Relaxed structures: Rb2Mn3S4

One point defect at a time was put into Rb2Mn3S4: Mn vacancy (site 1 of 2); Mn interstitial; Rb interstitial. The perfect cell has 36 atoms. Its lattice was held, and the atoms relaxed.

Rb2Mn3S4 (C2/m), spin-polarized, not the ground state, relaxed in PBEsol:
{"group": "C2/m", "cell": {"a": 12.647, "b": 13.47, "c": 5.936, "beta": 117.99}, "sites": [["Mn", "4g", 0, 0.25, 0], ["Mn", "8j", 0.2226, 0.25, 0.7226], ["Rb", "4i", 0.1201, 0, 0.859], ["Rb", "4i", 0.1201, 0.5, 0.3812], ["S", "8j", 0.1345, 0.1484, 0.3516], ["S", "8j", 0.1345, 0.3516, 0.9173]]}

A neutral Mn vacancy (site 1 of 2) in Rb2Mn3S4 (C2/m), 36-atom cell, spin-polarized, not the ground state, relaxed in PBEsol:
{"group": "C2", "cell": {"a": 12.647, "b": 13.47, "c": 11.872, "beta": 117.99}, "sites": [["Mn", "2a", 0, 0.2514, 0], ["Mn", "2b", 0, 0.2482, 0.5], ["Mn", "2b", 0, 0.7472, 0.5], ["Mn", "4c", 0.2201, 0.2468, 0.36], ["Mn", "4c", 0.2256, 0.7573, 0.8616], ["Mn", "4c", 0.2257, 0.7437, 0.363], ["Mn", "4c", 0.239, 0.2525, 0.8702], ["Rb", "4c", 0.1127, 0.5142, 0.9304], ["Rb", "4c", 0.1161, 0.9893, 0.1823], ["Rb", "4c", 0.1187, 0.9974, 0.6923], ["Rb", "4c", 0.1225, 0.4988, 0.4295], ["S", "4c", 0.1287, 0.3504, 0.1785], ["S", "4c", 0.1296, 0.1463, 0.4539], ["S", "4c", 0.1361, 0.3462, 0.6749], ["S", "4c", 0.1362, 0.1564, 0.9598], ["S", "4c", 0.1366, 0.8456, 0.4597], ["S", "4c", 0.1373, 0.6503, 0.6789], ["S", "4c", 0.1502, 0.6448, 0.1863], ["S", "4c", 0.1546, 0.8619, 0.9626]]}

A neutral Mn interstitial in Rb2Mn3S4 (C2/m), 36-atom cell, spin-polarized, not the ground state, relaxed in PBEsol:
{"group": "C2", "cell": {"a": 12.647, "b": 13.47, "c": 11.872, "beta": 117.99}, "sites": [["Mn", "2a", 0, 0.7505, 0], ["Mn", "4c", 0.0002, 0.7497, 0.2564], ["Mn", "4c", 0.0109, 0.2496, 0.2534], ["Mn", "4c", 0.2152, 0.7485, 0.6082], ["Mn", "4c", 0.233, 0.2543, 0.1116], ["Mn", "4c", 0.2334, 0.2451, 0.6212], ["Mn", "4c", 0.2478, 0.7517, 0.1234], ["Rb", "4c", 0.1178, 0.4939, 0.6787], ["Rb", "4c", 0.1203, 0.0016, 0.4394], ["Rb", "4c", 0.1238, 0.0041, 0.9413], ["Rb", "4c", 0.1258, 0.4992, 0.1836], ["S", "4c", 0.1234, 0.3521, 0.9245], ["S", "4c", 0.1237, 0.1504, 0.7006], ["S", "4c", 0.1249, 0.8431, 0.1903], ["S", "4c", 0.125, 0.6579, 0.9354], ["S", "4c", 0.13, 0.6444, 0.4244], ["S", "4c", 0.13, 0.8539, 0.7054], ["S", "4c", 0.1442, 0.3475, 0.4347], ["S", "4c", 0.1443, 0.1495, 0.2077]]}

A neutral Rb interstitial in Rb2Mn3S4 (C2/m), 36-atom cell, spin-polarized, not the ground state, relaxed in PBEsol:
{"group": "C2", "cell": {"a": 12.647, "b": 13.47, "c": 11.872, "beta": 117.99}, "sites": [["Mn", "4c", 0.0003, 0.2555, 0.2642], ["Mn", "4c", 0.0166, 0.7542, 0.7467], ["Mn", "4c", 0.1912, 0.2736, 0.1118], ["Mn", "4c", 0.2258, 0.751, 0.6069], ["Mn", "4c", 0.2421, 0.245, 0.6302], ["Mn", "4c", 0.243, 0.7621, 0.1067], ["Rb", "2a", 0, 0.6245, 0], ["Rb", "4c", 0.1095, 0.0023, 0.4279], ["Rb", "4c", 0.119, 0.0009, 0.9394], ["Rb", "4c", 0.1326, 0.5006, 0.6772], ["Rb", "4c", 0.1398, 0.4884, 0.2437], ["S", "4c", 0.1138, 0.3667, 0.9172], ["S", "4c", 0.1157, 0.8368, 0.1838], ["S", "4c", 0.1215, 0.6504, 0.4245], ["S", "4c", 0.1262, 0.1533, 0.2151], ["S", "4c", 0.1381, 0.3467, 0.4488], ["S", "4c", 0.1404, 0.8601, 0.7007], ["S", "4c", 0.1425, 0.1476, 0.7177], ["S", "4c", 0.1751, 0.664, 0.915]]}
